Relaxed structures: ZrS2Br2

One point defect at a time was put into a sheet of ZrS2Br2: S vacancy (site 1 of 2); Zr vacancy; S-on-Br antisite. The perfect cell has 30 atoms. Its lattice was held, and the atoms relaxed.

A sheet of ZrS2Br2, relaxed in HSE06:
30
Lattice="10.2509 6.0354 0 -10.2435 6.0481 0 0 0 17.0319" pbc="T T F"
S -1.866 3.022 6.542
S 4.965 3.018 6.542
S 1.553 9.062 6.542
Br 0.443 0.488 6.912
Br 7.277 5.549 6.912
Br -6.386 5.558 6.912
Br 0.446 5.554 6.912
Br -2.969 6.531 6.912
Br 3.862 6.527 6.912
S -3.5 3.023 7.779
S 3.331 3.019 7.779
S -0.081 9.063 7.779
Zr -1.707 1.318 8.516
Zr -1.705 4.726 8.516
Zr 5.127 4.722 8.516
Zr -5.119 7.362 8.516
Zr 1.712 7.357 8.516
Zr 1.715 10.766 8.516
S 0.088 3.021 9.252
S -3.324 9.065 9.252
S 3.508 9.06 9.252
Br -3.855 5.556 10.119
Br 2.977 5.552 10.119
Br -7.27 6.534 10.119
Br -0.438 6.53 10.119
Br 6.393 6.526 10.119
Br -0.435 11.596 10.119
S -1.546 3.022 10.489
S -4.958 9.066 10.489
S 1.874 9.061 10.489

A sheet of ZrS2Br2, relaxed in PBEsol:
30
Lattice="10.0464 5.9733 0 -10.039 5.9857 0 0 0 17.0319" pbc="T T F"
S -1.848 2.991 6.539
S 4.847 2.987 6.539
S 1.503 8.968 6.539
Br 0.454 0.504 6.915
Br -6.238 5.479 6.915
Br 0.457 5.475 6.915
Br 7.152 5.471 6.915
Br -2.89 6.485 6.915
Br 3.805 6.481 6.915
S -3.481 2.992 7.801
S 3.214 2.988 7.801
S -0.129 8.969 7.801
Zr -1.673 1.301 8.516
Zr -1.671 4.68 8.516
Zr 5.024 4.676 8.516
Zr -5.017 7.283 8.516
Zr 1.678 7.279 8.516
Zr 1.68 10.658 8.516
S 0.137 2.99 9.231
S -3.207 8.971 9.231
S 3.488 8.967 9.231
Br -3.798 5.478 10.117
Br 2.897 5.474 10.117
Br -7.145 6.488 10.117
Br -0.45 6.484 10.117
Br 6.246 6.48 10.117
Br -0.446 11.455 10.117
S -1.496 2.991 10.493
S -4.84 8.972 10.493
S 1.855 8.968 10.493

A sheet of ZrS2Br2, relaxed in r2SCAN:
30
Lattice="10.2323 6.0558 0 -10.2248 6.0684 0 0 0 17.0319" pbc="T T F"
S -1.867 3.032 6.531
S 4.952 3.028 6.531
S 1.546 9.092 6.531
Br 0.467 0.503 6.91
Br -6.349 5.562 6.91
Br 0.47 5.558 6.91
Br 7.289 5.554 6.91
Br -2.938 6.568 6.91
Br 3.881 6.563 6.91
S -3.508 3.033 7.77
S 3.311 3.029 7.77
S -0.095 9.093 7.77
Zr -1.704 1.321 8.516
Zr -1.702 4.743 8.516
Zr 5.117 4.739 8.516
Zr -5.11 7.386 8.516
Zr 1.709 7.381 8.516
Zr 1.711 10.803 8.516
S 0.103 3.031 9.262
S -3.303 9.095 9.262
S 3.516 9.091 9.262
Br -3.873 5.561 10.122
Br 2.946 5.557 10.122
Br -7.282 6.57 10.122
Br -0.463 6.566 10.122
Br 6.356 6.562 10.122
Br -0.46 11.621 10.122
S -1.539 3.032 10.501
S -4.945 9.096 10.501
S 1.874 9.092 10.501

A neutral S vacancy (site 1 of 2) in a sheet of ZrS2Br2, 30-atom cell, relaxed in HSE06:
29
Lattice="10.2509 6.0354 0 -10.2435 6.0481 0 0 0 17.0319" pbc="T T F"
S -1.793 3.022 6.514
S 1.621 9.062 6.521
S 4.939 3.018 6.55
Br 7.259 5.512 6.831
Br -2.988 6.569 6.831
Br -6.367 5.566 6.905
Br 3.881 6.519 6.905
Br 0.509 0.587 6.956
Br 0.512 5.454 6.956
S -3.457 3.023 7.702
S -0.036 9.063 7.73
S 3.336 3.019 7.826
Zr -1.686 1.3 8.443
Zr -1.684 4.744 8.443
Zr 5.152 4.721 8.509
Zr -5.094 7.363 8.509
Zr 1.744 7.363 8.507
Zr 1.746 10.76 8.507
S -3.292 9.065 9.22
S 3.539 9.06 9.25
S -0.758 3.021 9.854
Br -3.791 5.506 10.079
Br 3.014 5.569 10.125
Br -7.233 6.517 10.125
Br -0.438 6.584 10.056
Br 6.457 6.576 10.079
Br -0.435 11.541 10.056
S -4.905 9.066 10.487
S 1.897 9.061 10.476

A neutral S vacancy (site 1 of 2) in a sheet of ZrS2Br2, 30-atom cell, relaxed in PBEsol:
29
Lattice="10.0464 5.9733 0 -10.039 5.9857 0 0 0 17.0319" pbc="T T F"
S -1.788 2.991 6.52
S 4.835 2.987 6.541
S 1.572 8.968 6.513
Br 7.139 5.439 6.832
Br -2.903 6.518 6.832
Br -6.218 5.489 6.902
Br 3.825 6.471 6.902
Br 0.52 0.606 6.967
Br 0.523 5.373 6.967
S -3.444 2.992 7.739
S -0.084 8.969 7.748
S 3.228 2.988 7.833
Zr -1.657 1.284 8.454
Zr -1.655 4.697 8.454
Zr 5.054 4.675 8.504
Zr -4.987 7.284 8.504
Zr 1.709 7.284 8.503
Zr 1.711 10.652 8.503
S -3.174 8.971 9.196
S 3.52 8.967 9.223
S -0.68 2.99 9.849
Br -3.74 5.435 10.083
Br 2.933 5.489 10.115
Br -7.109 6.473 10.115
Br -0.455 6.546 10.055
Br 6.304 6.523 10.083
Br -0.452 11.393 10.055
S -4.788 8.972 10.484
S 1.88 8.968 10.475

A neutral S vacancy (site 1 of 2) in a sheet of ZrS2Br2, 30-atom cell, relaxed in r2SCAN:
29
Lattice="10.2323 6.0558 0 -10.2248 6.0684 0 0 0 17.0319" pbc="T T F"
S -1.802 3.032 6.501
S 4.927 3.028 6.539
S 1.611 9.092 6.512
Br 7.273 5.516 6.825
Br -2.955 6.606 6.825
Br -6.332 5.572 6.903
Br 3.897 6.553 6.903
Br 0.529 0.604 6.959
Br 0.532 5.458 6.959
S -3.469 3.033 7.698
S -0.052 9.093 7.725
S 3.318 3.029 7.819
Zr -1.686 1.303 8.442
Zr -1.684 4.761 8.442
Zr 5.145 4.738 8.508
Zr -5.082 7.387 8.508
Zr 1.739 7.386 8.51
Zr 1.741 10.798 8.51
S -3.269 9.095 9.227
S 3.547 9.091 9.259
S -0.732 3.032 9.846
Br -3.805 5.51 10.082
Br 2.985 5.574 10.129
Br -7.243 6.553 10.129
Br -0.462 6.62 10.062
Br 6.424 6.612 10.082
Br -0.459 11.567 10.062
S -4.888 9.096 10.498
S 1.898 9.092 10.489

A neutral Zr vacancy in a sheet of ZrS2Br2, 30-atom cell, relaxed in HSE06:
29
Lattice="10.2509 6.0354 0 -10.2435 6.0481 0 0 0 17.0319" pbc="T T F"
Br -2.707 6.351 6.336
S -1.717 2.887 6.463
S 1.661 9.146 6.7
S 5.084 2.996 6.83
Br 0.638 5.515 6.851
Br 7.313 5.584 6.87
Br 3.903 6.672 6.904
Br 0.549 0.464 7.058
Br -6.34 5.471 7.364
S -3.414 2.982 7.556
S 0.012 9.128 7.851
S 3.528 3.001 8.007
Zr -1.811 4.899 8.187
Zr -1.696 1.276 8.521
Zr 5.127 4.889 8.516
Zr 1.701 7.315 8.511
Zr 1.82 10.939 8.844
S -3.52 9.048 9.025
S -0.004 3.086 9.181
S 3.422 9.02 9.475
Br -3.9 5.469 9.668
Br -0.545 6.506 9.973
Br 6.353 6.67 10.128
Br 2.941 5.587 10.162
S -5.077 9.044 10.202
Br -0.628 11.557 10.181
S -1.653 3.107 10.332
S 1.724 8.927 10.569
Br -7.533 6.354 10.696

A neutral Zr vacancy in a sheet of ZrS2Br2, 30-atom cell, relaxed in PBEsol:
29
Lattice="10.0464 5.9733 0 -10.039 5.9857 0 0 0 17.0319" pbc="T T F"
Br -2.636 6.321 6.286
S -1.608 2.81 6.388
S 1.694 9.136 6.729
Br 0.684 5.438 6.847
S -5.052 8.924 6.824
Br 7.214 5.486 6.892
Br 3.861 6.65 6.933
Br 0.642 0.508 7.145
S -3.362 2.928 7.428
Br -6.092 5.344 7.527
S -0.022 9.076 7.819
S 3.417 2.947 8.007
Zr -1.745 4.804 8.086
Zr -1.652 1.304 8.514
Zr 5.024 4.836 8.516
Zr 1.657 7.281 8.518
Zr 1.755 10.781 8.946
S -3.409 8.931 9.025
S 0.029 3.096 9.213
Br -3.944 5.342 9.505
S 3.37 8.904 9.603
Br -0.638 6.488 9.887
Br 2.836 5.489 10.14
Br 6.19 6.648 10.098
S -4.98 8.924 10.208
Br -0.674 11.418 10.184
S -1.687 3.158 10.303
S 1.616 8.787 10.644
Br -7.399 6.324 10.746

A neutral Zr vacancy in a sheet of ZrS2Br2, 30-atom cell, relaxed in r2SCAN:
29
Lattice="10.2323 6.0558 0 -10.2248 6.0684 0 0 0 17.0319" pbc="T T F"
Br -2.706 6.431 6.439
S -1.754 2.925 6.483
S 1.633 9.145 6.656
S 5.056 2.993 6.802
Br 0.642 5.509 6.875
Br 7.312 5.588 6.868
Br 3.915 6.679 6.895
Br 0.547 0.487 7.016
Br -6.321 5.5 7.261
S -3.444 3.006 7.605
S -0.009 9.148 7.831
S 3.495 2.999 7.984
Zr -1.822 4.92 8.26
Zr -1.697 1.277 8.526
Zr 5.117 4.883 8.516
Zr 1.703 7.337 8.506
Zr 1.832 10.979 8.772
S -3.487 9.065 9.048
S 0.017 3.086 9.201
S 3.452 9.064 9.427
Br -3.901 5.498 9.771
Br -0.542 6.55 10.016
Br 6.322 6.677 10.137
Br 2.923 5.591 10.164
S -5.049 9.062 10.23
Br -0.631 11.572 10.157
S -1.625 3.085 10.376
S 1.762 8.985 10.549
Br -7.515 6.434 10.593

A neutral S-on-Br antisite in a sheet of ZrS2Br2, 30-atom cell, spin-polarized, relaxed in HSE06:
30
Lattice="10.2509 6.0354 0 -10.2435 6.0481 0 0 0 17.0319" pbc="T T F"
S -1.898 3.039 6.541
S 4.949 3.021 6.571
S 1.576 9.093 6.608
Br 3.857 6.465 6.785
Br 0.42 0.513 6.875
Br 0.429 5.547 6.896
Br -6.389 5.61 6.897
Br 7.271 5.551 6.937
Br -2.955 6.576 6.948
S -3.526 3.045 7.784
S 3.305 2.998 7.797
S -0.006 9.071 7.827
Zr -1.743 1.331 8.512
Zr -1.713 4.73 8.523
Zr -5.113 7.396 8.548
Zr 1.709 10.863 8.481
Zr 5.047 4.752 8.553
Zr 1.888 7.04 8.633
S 0.075 3.016 9.241
S 3.486 9.065 9.153
S -3.359 9.114 9.3
S 3.051 5.563 10.006
Br -3.853 5.56 10.134
Br -7.263 6.511 10.15
Br -0.411 6.467 10.148
Br 6.378 6.564 10.131
Br -0.429 11.622 10.113
S 1.884 9.036 10.377
S -1.55 3.018 10.486
S -5.005 9.076 10.524

A neutral S-on-Br antisite in a sheet of ZrS2Br2, 30-atom cell, spin-polarized, relaxed in PBEsol:
30
Lattice="10.0464 5.9733 0 -10.039 5.9857 0 0 0 17.0319" pbc="T T F"
S -1.875 3.002 6.528
S 4.82 2.99 6.571
S 1.551 8.967 6.636
Br 3.805 6.418 6.78
Br 0.43 0.513 6.878
Br -6.241 5.532 6.906
Br 0.429 5.47 6.875
Br 7.148 5.459 6.945
Br -2.882 6.537 6.952
S -3.502 3.008 7.796
S 3.181 2.968 7.826
S -0.043 8.95 7.872
Zr -1.701 1.313 8.506
Zr -1.678 4.684 8.511
Zr 1.68 10.752 8.497
Zr 4.941 4.71 8.551
Zr 1.829 7.002 8.595
Zr -5.016 7.319 8.553
S 0.13 2.989 9.209
S 3.481 8.983 9.157
S -3.249 9.028 9.282
S 2.972 5.507 10
Br -3.803 5.471 10.122
Br -0.426 6.418 10.134
Br 6.226 6.525 10.124
Br -0.443 11.482 10.115
Br -7.138 6.472 10.159
S 1.873 8.941 10.39
S -1.494 2.986 10.479
S -4.895 8.988 10.528

A neutral S-on-Br antisite in a sheet of ZrS2Br2, 30-atom cell, spin-polarized, relaxed in r2SCAN:
30
Lattice="10.2323 6.0558 0 -10.2248 6.0684 0 0 0 17.0319" pbc="T T F"
S -1.896 3.046 6.524
S 4.935 3.033 6.561
S 1.574 9.113 6.607
Br 3.88 6.508 6.789
Br 0.449 0.529 6.873
Br 7.288 5.549 6.936
Br -6.352 5.611 6.898
Br 0.45 5.553 6.884
Br -2.927 6.614 6.944
S 3.284 3.007 7.789
S -3.533 3.052 7.769
S -0.025 9.102 7.82
Zr -1.737 1.335 8.51
Zr -1.71 4.746 8.516
Zr -5.105 7.42 8.548
Zr 1.705 10.898 8.484
Zr 5.037 4.768 8.555
Zr 1.876 7.074 8.627
S 0.093 3.028 9.247
S 3.499 9.1 9.179
S -3.339 9.144 9.311
S 3.022 5.57 10.003
Br -3.875 5.559 10.131
Br -0.437 6.505 10.145
Br 6.34 6.603 10.131
Br -0.455 11.647 10.116
Br -7.278 6.552 10.154
S 1.884 9.066 10.396
S -1.542 3.029 10.493
S -4.993 9.103 10.537
